Relaxed structures: TiPt7Si5Ge3

In TiPt7Si5Ge3, every Ti atom was replaced by V or Zr. Each began in the structure of TiPt7Si5Ge3, and the atoms and the lattice relaxed within its symmetry.

TiPt7Si5Ge3 (Pm), relaxed in PBE (SIESTA):
{"group": "Pm", "cell": {"a": 6.142, "b": 3.668, "c": 11.5, "beta": 90.14}, "sites": [["Ge", "1a", 0.9119, 0, 0.843], ["Ge", "1b", 0.4091, 0.5, 0.4186], ["Ge", "1b", 0.4212, 0.5, 0.9058], ["Pt", "1a", 0.1558, 0, 0.5047], ["Pt", "1a", 0.195, 0, 0.0076], ["Pt", "1a", 0.3061, 0, 0.7439], ["Pt", "1a", 0.3117, 0, 0.2507], ["Pt", "1b", 0.6952, 0.5, 0.733], ["Pt", "1b", 0.7141, 0.5, 0.2558], ["Pt", "1b", 0.8081, 0.5, 0.0106], ["Si", "1a", 0.5706, 0, 0.5889], ["Si", "1a", 0.5884, 0, 0.0937], ["Si", "1a", 0.9308, 0, 0.3317], ["Si", "1b", 0.0805, 0.5, 0.66], ["Si", "1b", 0.0961, 0.5, 0.1595], ["Ti", "1b", 0.8055, 0.5, 0.4923]]}

VPt7Si5Ge3 (Pm), relaxed in PBE (SIESTA):
{"group": "Pm", "cell": {"a": 6.169, "b": 3.608, "c": 11.431, "beta": 90.39}, "sites": [["Ge", "1a", 0.9208, 0, 0.1583], ["Ge", "1b", 0.4182, 0.5, 0.0957], ["Ge", "1b", 0.4299, 0.5, 0.5788], ["Pt", "1a", 0.172, 0, 0.4991], ["Pt", "1a", 0.192, 0, 0.9901], ["Pt", "1a", 0.2979, 0, 0.7465], ["Pt", "1a", 0.3069, 0, 0.2613], ["Pt", "1b", 0.698, 0.5, 0.2625], ["Pt", "1b", 0.7068, 0.5, 0.7502], ["Pt", "1b", 0.8058, 0.5, 0.9921], ["Si", "1a", 0.5796, 0, 0.9036], ["Si", "1a", 0.587, 0, 0.4143], ["Si", "1a", 0.9105, 0, 0.6558], ["Si", "1b", 0.0779, 0.5, 0.3483], ["Si", "1b", 0.0844, 0.5, 0.837], ["V", "1b", 0.8121, 0.5, 0.5064]]}

ZrPt7Si5Ge3 (Pm), relaxed in PBE (SIESTA):
{"group": "Pm", "cell": {"a": 6.176, "b": 3.592, "c": 11.947, "beta": 95.62}, "sites": [["Ge", "1a", 0.9148, 0, 0.8459], ["Ge", "1b", 0.3253, 0.5, 0.43], ["Ge", "1b", 0.4321, 0.5, 0.9057], ["Pt", "1a", 0.0993, 0, 0.5278], ["Pt", "1a", 0.224, 0, 0.0092], ["Pt", "1a", 0.2886, 0, 0.7504], ["Pt", "1a", 0.3668, 0, 0.2507], ["Pt", "1b", 0.6704, 0.5, 0.7357], ["Pt", "1b", 0.7712, 0.5, 0.2372], ["Pt", "1b", 0.8321, 0.5, 0.0037], ["Si", "1a", 0.5312, 0, 0.5957], ["Si", "1a", 0.619, 0, 0.0913], ["Si", "1a", 0.9992, 0, 0.3252], ["Si", "1b", 0.0357, 0.5, 0.6682], ["Si", "1b", 0.1394, 0.5, 0.1557], ["Zr", "1b", 0.7509, 0.5, 0.4677]]}
